Relaxed structures: C18H12CuS12

In C18H12CuS12, every Cu atom was replaced by Ag or Au. Each began in the structure of C18H12CuS12, and the atoms and the lattice relaxed within its symmetry.

C18H12CuS12 (P-1), relaxed in r2SCAN+D3(BJ) (our DFT code):
{"group": "P-1", "cell": {"a": 6.364, "b": 7.268, "c": 12.026, "alpha": 89.83, "beta": 83.0, "gamma": 76.03}, "sites": [["C", "2i", 0.1025, 0.8859, 0.7474], ["C", "2i", 0.1035, 0.4188, 0.8182], ["C", "2i", 0.2313, 0.4585, 0.9143], ["C", "2i", 0.2782, 0.3692, 0.721], ["C", "2i", 0.3056, 0.8869, 0.7768], ["C", "2i", 0.3701, 0.7851, 0.5671], ["C", "2i", 0.4616, 0.7259, 0.4597], ["C", "2i", 0.4763, 0.4228, 0.8673], ["C", "2i", 0.4774, 0.3696, 0.7479], ["Cu", "1a", 0, 0, 0], ["H", "2i", 0.0254, 0.4573, 0.1975], ["H", "2i", 0.0262, 0.3011, 0.8369], ["H", "2i", 0.1694, 0.6048, 0.9451], ["H", "2i", 0.2109, 0.3659, 0.984], ["H", "2i", 0.4214, 0.6911, 0.0898], ["H", "2i", 0.4614, 0.4504, 0.1248], ["S", "2i", 0.0929, 0.8264, 0.6091], ["S", "2i", 0.131, 0.0586, 0.1593], ["S", "2i", 0.2597, 0.3119, 0.5838], ["S", "2i", 0.3054, 0.6892, 0.3567], ["S", "2i", 0.3452, 0.9444, 0.9089], ["S", "2i", 0.4771, 0.1737, 0.3298]]}

C18H12CuS12 (P-1), relaxed in rVV10 (our DFT code):
{"group": "P-1", "cell": {"a": 6.348, "b": 7.305, "c": 12.133, "alpha": 89.95, "beta": 83.51, "gamma": 76.01}, "sites": [["C", "2i", 0.1009, 0.4198, 0.8171], ["C", "2i", 0.1027, 0.8875, 0.7461], ["C", "2i", 0.2309, 0.4575, 0.9137], ["C", "2i", 0.2764, 0.37, 0.7206], ["C", "2i", 0.3077, 0.8872, 0.7759], ["C", "2i", 0.371, 0.7865, 0.5659], ["C", "2i", 0.462, 0.7269, 0.4593], ["C", "2i", 0.4773, 0.3697, 0.748], ["C", "2i", 0.4775, 0.4226, 0.8671], ["Cu", "1a", 0, 0, 0], ["H", "2i", 0.0216, 0.3027, 0.8352], ["H", "2i", 0.0284, 0.455, 0.1985], ["H", "2i", 0.1686, 0.6034, 0.9455], ["H", "2i", 0.2115, 0.3631, 0.9824], ["H", "2i", 0.4185, 0.6913, 0.09], ["H", "2i", 0.4603, 0.4501, 0.1245], ["S", "2i", 0.0906, 0.8294, 0.6074], ["S", "2i", 0.1336, 0.057, 0.1619], ["S", "2i", 0.2558, 0.3128, 0.5834], ["S", "2i", 0.3032, 0.6905, 0.3557], ["S", "2i", 0.3511, 0.9423, 0.9082], ["S", "2i", 0.4728, 0.1738, 0.3303]]}

C18H12CuS12 (P-1), relaxed in HSE06+D3(BJ) (our DFT code):
{"group": "P-1", "cell": {"a": 6.308, "b": 7.202, "c": 12.023, "alpha": 90.05, "beta": 96.86, "gamma": 104.28}, "sites": [["C", "2i", 0.1017, 0.5813, 0.1821], ["C", "2i", 0.1031, 0.1137, 0.2529], ["C", "2i", 0.2312, 0.5437, 0.0864], ["C", "2i", 0.2765, 0.6301, 0.2797], ["C", "2i", 0.3069, 0.1144, 0.2236], ["C", "2i", 0.3714, 0.2152, 0.4326], ["C", "2i", 0.4632, 0.2755, 0.5398], ["C", "2i", 0.4769, 0.5794, 0.1335], ["C", "2i", 0.4771, 0.6312, 0.2529], ["Cu", "1a", 0, 0, 0], ["H", "2i", 0.0244, 0.7001, 0.1645], ["H", "2i", 0.0289, 0.5445, 0.8034], ["H", "2i", 0.1688, 0.3963, 0.0547], ["H", "2i", 0.2117, 0.6377, 0.0173], ["H", "2i", 0.4189, 0.3048, 0.9084], ["H", "2i", 0.4611, 0.5483, 0.8753], ["S", "2i", 0.0926, 0.1715, 0.391], ["S", "2i", 0.1322, 0.9425, 0.8407], ["S", "2i", 0.2567, 0.6849, 0.417], ["S", "2i", 0.3051, 0.3103, 0.6424], ["S", "2i", 0.3483, 0.0582, 0.0911], ["S", "2i", 0.4747, 0.8244, 0.6703]]}

C18H12CuS12 (P-1), relaxed in LDA (SIESTA):
{"group": "P-1", "cell": {"a": 6.109, "b": 6.933, "c": 11.885, "alpha": 88.57, "beta": 84.54, "gamma": 76.61}, "sites": [["C", "2i", 0.0928, 0.4189, 0.819], ["C", "2i", 0.098, 0.8865, 0.7451], ["C", "2i", 0.2293, 0.4608, 0.9157], ["C", "2i", 0.2695, 0.3722, 0.7211], ["C", "2i", 0.3133, 0.8898, 0.7769], ["C", "2i", 0.3712, 0.7865, 0.5667], ["C", "2i", 0.4642, 0.723, 0.4579], ["C", "2i", 0.4811, 0.3742, 0.7504], ["C", "2i", 0.4817, 0.428, 0.871], ["Cu", "1a", 0, 0, 0], ["H", "2i", 0.0129, 0.2882, 0.8393], ["H", "2i", 0.0484, 0.4483, 0.1982], ["H", "2i", 0.1632, 0.6186, 0.946], ["H", "2i", 0.2097, 0.3597, 0.9899], ["H", "2i", 0.4068, 0.695, 0.0819], ["H", "2i", 0.4521, 0.4335, 0.1206], ["S", "2i", 0.0832, 0.8283, 0.6051], ["S", "2i", 0.1429, 0.0593, 0.1627], ["S", "2i", 0.2467, 0.3135, 0.5822], ["S", "2i", 0.2958, 0.6864, 0.3536], ["S", "2i", 0.3568, 0.9473, 0.911], ["S", "2i", 0.463, 0.1698, 0.3293]]}

C18H12AgS12 (P-1), relaxed in rVV10 (our DFT code):
{"group": "P-1", "cell": {"a": 6.375, "b": 7.31, "c": 12.314, "alpha": 90.01, "beta": 95.72, "gamma": 104.13}, "sites": [["Ag", "1a", 0, 0, 0], ["C", "2i", 0.1027, 0.5843, 0.1833], ["C", "2i", 0.1149, 0.1175, 0.2622], ["C", "2i", 0.2334, 0.5481, 0.0876], ["C", "2i", 0.2757, 0.6318, 0.278], ["C", "2i", 0.321, 0.119, 0.2317], ["C", "2i", 0.3791, 0.2174, 0.4398], ["C", "2i", 0.4677, 0.2753, 0.545], ["C", "2i", 0.4763, 0.6332, 0.2504], ["C", "2i", 0.4787, 0.5841, 0.1326], ["H", "2i", 0.0253, 0.7022, 0.1667], ["H", "2i", 0.0269, 0.5411, 0.8017], ["H", "2i", 0.1725, 0.4019, 0.0566], ["H", "2i", 0.2141, 0.6421, 0.0199], ["H", "2i", 0.418, 0.2997, 0.909], ["H", "2i", 0.4584, 0.5421, 0.8773], ["S", "2i", 0.1018, 0.1747, 0.3989], ["S", "2i", 0.1267, 0.9361, 0.8218], ["S", "2i", 0.2526, 0.6864, 0.4135], ["S", "2i", 0.3077, 0.3093, 0.6476], ["S", "2i", 0.3766, 0.0669, 0.1029], ["S", "2i", 0.4637, 0.8193, 0.6628]]}

C18H12AgS12 (P-1), relaxed in HSE06+D3(BJ) (our DFT code):
{"group": "P-1", "cell": {"a": 6.339, "b": 7.21, "c": 12.193, "alpha": 89.87, "beta": 84.01, "gamma": 75.53}, "sites": [["Ag", "1a", 0, 0, 0], ["C", "2i", 0.1039, 0.415, 0.8165], ["C", "2i", 0.1147, 0.8817, 0.7388], ["C", "2i", 0.2341, 0.4514, 0.9113], ["C", "2i", 0.2761, 0.3681, 0.7209], ["C", "2i", 0.3202, 0.88, 0.769], ["C", "2i", 0.3794, 0.7816, 0.562], ["C", "2i", 0.4687, 0.7233, 0.4562], ["C", "2i", 0.4763, 0.3656, 0.7481], ["C", "2i", 0.4783, 0.4138, 0.8662], ["H", "2i", 0.0267, 0.4589, 0.198], ["H", "2i", 0.0285, 0.2956, 0.833], ["H", "2i", 0.1735, 0.5992, 0.9414], ["H", "2i", 0.2144, 0.3584, 0.9799], ["H", "2i", 0.4186, 0.7042, 0.0928], ["H", "2i", 0.4584, 0.46, 0.124], ["S", "2i", 0.1042, 0.8243, 0.6029], ["S", "2i", 0.1255, 0.0648, 0.1765], ["S", "2i", 0.254, 0.3159, 0.5855], ["S", "2i", 0.3097, 0.6911, 0.3547], ["S", "2i", 0.3735, 0.933, 0.8976], ["S", "2i", 0.4664, 0.1817, 0.336]]}

C18H12AgS12 (P-1), relaxed in LDA (SIESTA):
{"group": "P-1", "cell": {"a": 6.121, "b": 6.947, "c": 12.048, "alpha": 88.33, "beta": 85.15, "gamma": 76.8}, "sites": [["Ag", "1a", 0, 0, 0], ["C", "2i", 0.0953, 0.4146, 0.8165], ["C", "2i", 0.1085, 0.8822, 0.7391], ["C", "2i", 0.2325, 0.455, 0.9125], ["C", "2i", 0.2702, 0.3696, 0.7205], ["C", "2i", 0.3249, 0.8843, 0.7712], ["C", "2i", 0.3773, 0.7832, 0.563], ["C", "2i", 0.4677, 0.7218, 0.4557], ["C", "2i", 0.4817, 0.3708, 0.7499], ["C", "2i", 0.4841, 0.4216, 0.8693], ["H", "2i", 0.0151, 0.284, 0.8357], ["H", "2i", 0.0449, 0.4524, 0.2007], ["H", "2i", 0.1683, 0.6122, 0.9418], ["H", "2i", 0.2125, 0.3543, 0.986], ["H", "2i", 0.4057, 0.7025, 0.0842], ["H", "2i", 0.4486, 0.4409, 0.1215], ["S", "2i", 0.0915, 0.8253, 0.6011], ["S", "2i", 0.1386, 0.0657, 0.176], ["S", "2i", 0.2449, 0.3132, 0.5834], ["S", "2i", 0.2979, 0.6879, 0.3524], ["S", "2i", 0.3804, 0.9381, 0.9025], ["S", "2i", 0.4551, 0.1755, 0.3343]]}

C18H12AuS12 (P-1), relaxed in r2SCAN+D3(BJ) (our DFT code):
{"group": "P-1", "cell": {"a": 6.374, "b": 7.338, "c": 12.109, "alpha": 89.64, "beta": 83.26, "gamma": 76.43}, "sites": [["Au", "1a", 0, 0, 0], ["C", "2i", 0.1055, 0.419, 0.8144], ["C", "2i", 0.1075, 0.8865, 0.7442], ["C", "2i", 0.2336, 0.4555, 0.9105], ["C", "2i", 0.2797, 0.3683, 0.7185], ["C", "2i", 0.3078, 0.8858, 0.7736], ["C", "2i", 0.3719, 0.785, 0.5661], ["C", "2i", 0.4621, 0.7265, 0.4603], ["C", "2i", 0.4777, 0.4215, 0.8641], ["C", "2i", 0.4783, 0.3685, 0.7455], ["H", "2i", 0.0199, 0.4571, 0.2022], ["H", "2i", 0.0239, 0.3046, 0.8327], ["H", "2i", 0.1729, 0.5991, 0.9424], ["H", "2i", 0.213, 0.3622, 0.9791], ["H", "2i", 0.4206, 0.6905, 0.0926], ["H", "2i", 0.4599, 0.4528, 0.1282], ["S", "2i", 0.0942, 0.8276, 0.6068], ["S", "2i", 0.1326, 0.0553, 0.1671], ["S", "2i", 0.2596, 0.3103, 0.5826], ["S", "2i", 0.305, 0.6898, 0.3578], ["S", "2i", 0.3563, 0.9398, 0.9056], ["S", "2i", 0.4739, 0.175, 0.3311]]}

C18H12AuS12 (P-1), relaxed in rVV10 (our DFT code):
{"group": "P-1", "cell": {"a": 6.354, "b": 7.35, "c": 12.251, "alpha": 90.08, "beta": 96.17, "gamma": 103.83}, "sites": [["Au", "1a", 0, 0, 0], ["C", "2i", 0.1013, 0.5787, 0.1854], ["C", "2i", 0.1093, 0.1121, 0.2583], ["C", "2i", 0.2325, 0.5455, 0.0889], ["C", "2i", 0.2761, 0.6297, 0.2806], ["C", "2i", 0.3125, 0.1154, 0.2282], ["C", "2i", 0.3749, 0.2152, 0.436], ["C", "2i", 0.4648, 0.2742, 0.5412], ["C", "2i", 0.477, 0.6311, 0.2532], ["C", "2i", 0.4783, 0.5793, 0.1351], ["H", "2i", 0.0181, 0.6929, 0.1684], ["H", "2i", 0.0248, 0.5475, 0.7992], ["H", "2i", 0.1712, 0.402, 0.0551], ["H", "2i", 0.2134, 0.6418, 0.0223], ["H", "2i", 0.4175, 0.3076, 0.9073], ["H", "2i", 0.4595, 0.5472, 0.8737], ["S", "2i", 0.0942, 0.1694, 0.3959], ["S", "2i", 0.1341, 0.9479, 0.8287], ["S", "2i", 0.2534, 0.6865, 0.4165], ["S", "2i", 0.3044, 0.3091, 0.6442], ["S", "2i", 0.3657, 0.0644, 0.0964], ["S", "2i", 0.4675, 0.8221, 0.6673]]}

C18H12AuS12 (P-1), relaxed in HSE06+D3(BJ) (our DFT code):
{"group": "P-1", "cell": {"a": 6.338, "b": 7.326, "c": 12.048, "alpha": 89.71, "beta": 83.49, "gamma": 76.42}, "sites": [["Au", "1a", 0, 0, 0], ["C", "2i", 0.1061, 0.8873, 0.7453], ["C", "2i", 0.1068, 0.4177, 0.8124], ["C", "2i", 0.2349, 0.4544, 0.9087], ["C", "2i", 0.2814, 0.367, 0.7165], ["C", "2i", 0.3055, 0.8875, 0.7746], ["C", "2i", 0.3697, 0.7871, 0.5674], ["C", "2i", 0.4601, 0.7281, 0.4619], ["C", "2i", 0.4789, 0.4213, 0.8628], ["C", "2i", 0.4799, 0.3683, 0.7439], ["H", "2i", 0.0191, 0.4584, 0.2045], ["H", "2i", 0.0247, 0.3035, 0.8305], ["H", "2i", 0.1734, 0.5978, 0.9409], ["H", "2i", 0.2147, 0.3612, 0.9777], ["H", "2i", 0.4186, 0.6904, 0.0936], ["H", "2i", 0.4591, 0.4527, 0.1292], ["S", "2i", 0.0911, 0.8276, 0.6079], ["S", "2i", 0.1337, 0.057, 0.1646], ["S", "2i", 0.2609, 0.3092, 0.5802], ["S", "2i", 0.3028, 0.6883, 0.3595], ["S", "2i", 0.3528, 0.9403, 0.9081], ["S", "2i", 0.4755, 0.1712, 0.3297]]}

C18H12AuS12 (P-1), relaxed in LDA (SIESTA):
{"group": "P-1", "cell": {"a": 6.128, "b": 6.964, "c": 12.042, "alpha": 88.87, "beta": 84.74, "gamma": 76.43}, "sites": [["Au", "1a", 0, 0, 0], ["C", "2i", 0.0925, 0.4224, 0.8163], ["C", "2i", 0.105, 0.8882, 0.7407], ["C", "2i", 0.2299, 0.4595, 0.9127], ["C", "2i", 0.2686, 0.3741, 0.7198], ["C", "2i", 0.319, 0.8871, 0.7726], ["C", "2i", 0.3757, 0.7844, 0.5646], ["C", "2i", 0.4677, 0.7208, 0.4574], ["C", "2i", 0.48, 0.3736, 0.7488], ["C", "2i", 0.4816, 0.4261, 0.8684], ["H", "2i", 0.0092, 0.2946, 0.8352], ["H", "2i", 0.046, 0.443, 0.2003], ["H", "2i", 0.1649, 0.6153, 0.9452], ["H", "2i", 0.2108, 0.3565, 0.9844], ["H", "2i", 0.4068, 0.6966, 0.0856], ["H", "2i", 0.4523, 0.4364, 0.1226], ["S", "2i", 0.0876, 0.8322, 0.6019], ["S", "2i", 0.1429, 0.0514, 0.1726], ["S", "2i", 0.2437, 0.3168, 0.5824], ["S", "2i", 0.2978, 0.6884, 0.3539], ["S", "2i", 0.3739, 0.9405, 0.9054], ["S", "2i", 0.4578, 0.1753, 0.3321]]}
